Relaxed structures: CsAcTe2

In CsAcTe2, every Cs atom was replaced by Na, K or Rb. Each began in the structure of CsAcTe2, and the atoms and the lattice relaxed within its symmetry.

CsAcTe2 (P63/mmc), relaxed in r2SCAN+D4+SOC:
{"group": "P6_3/mmc", "cell": {"a": 4.873, "c": 17.872}, "sites": [["Ac", "2a", 0, 0, 0], ["Cs", "2c", "1/3", "2/3", 0.25], ["Te", "4f", "1/3", "2/3", 0.6021]]}

NaAcTe2 (P63/mmc), relaxed in PBEsol:
{"group": "P6_3/mmc", "cell": {"a": 4.68, "c": 15.489}, "sites": [["Ac", "2a", 0, 0, 0], ["Na", "2c", "1/3", "2/3", 0.25], ["Te", "4f", "1/3", "2/3", 0.6212]]}

KAcTe2 (P63/mmc), relaxed in r2SCAN:
{"group": "P6_3/mmc", "cell": {"a": 4.83, "c": 16.67}, "sites": [["Ac", "2a", 0, 0, 0], ["K", "2c", "1/3", "2/3", 0.25], ["Te", "4f", "1/3", "2/3", 0.6113]]}

KAcTe2 (P63/mmc), relaxed in PBEsol:
{"group": "P6_3/mmc", "cell": {"a": 4.761, "c": 16.39}, "sites": [["Ac", "2a", 0, 0, 0], ["K", "2c", "1/3", "2/3", 0.25], ["Te", "4f", "1/3", "2/3", 0.6118]]}

KAcTe2 (P63/mmc), relaxed in r2SCAN+D4+SOC:
{"group": "P6_3/mmc", "cell": {"a": 4.805, "c": 16.575}, "sites": [["Ac", "2a", 0, 0, 0], ["K", "2c", "1/3", "2/3", 0.25], ["Te", "4f", "1/3", "2/3", 0.6122]]}

RbAcTe2 (P63/mmc), relaxed in r2SCAN:
{"group": "P6_3/mmc", "cell": {"a": 4.866, "c": 17.202}, "sites": [["Ac", "2a", 0, 0, 0], ["Rb", "2c", "1/3", "2/3", 0.25], ["Te", "4f", "1/3", "2/3", 0.6068]]}

RbAcTe2 (P63/mmc), relaxed in PBEsol:
{"group": "P6_3/mmc", "cell": {"a": 4.793, "c": 16.913}, "sites": [["Ac", "2a", 0, 0, 0], ["Rb", "2c", "1/3", "2/3", 0.25], ["Te", "4f", "1/3", "2/3", 0.6073]]}

RbAcTe2 (P63/mmc), relaxed in r2SCAN+D4+SOC:
{"group": "P6_3/mmc", "cell": {"a": 4.842, "c": 17.115}, "sites": [["Ac", "2a", 0, 0, 0], ["Rb", "2c", "1/3", "2/3", 0.25], ["Te", "4f", "1/3", "2/3", 0.6075]]}

RbAcTe2 (P63/mmc), held on the lattice of CsAcTe2, relaxed in r2SCAN:
{"group": "P6_3/mmc", "cell": {"a": 4.899, "c": 17.946}, "sites": [["Ac", "2a", 0, 0, 0], ["Rb", "2c", "1/3", "2/3", 0.25], ["Te", "4f", "1/3", "2/3", 0.6037]]}

RbAcTe2 (P63/mmc), held on the lattice of CsAcTe2, relaxed in PBEsol:
{"group": "P6_3/mmc", "cell": {"a": 4.82, "c": 17.592}, "sites": [["Ac", "2a", 0, 0, 0], ["Rb", "2c", "1/3", "2/3", 0.25], ["Te", "4f", "1/3", "2/3", 0.6045]]}

RbAcTe2 (P63/mmc), held on the lattice of CsAcTe2, relaxed in r2SCAN+D4+SOC:
{"group": "P6_3/mmc", "cell": {"a": 4.874, "c": 17.872}, "sites": [["Ac", "2a", 0, 0, 0], ["Rb", "2c", "1/3", "2/3", 0.25], ["Te", "4f", "1/3", "2/3", 0.6044]]}
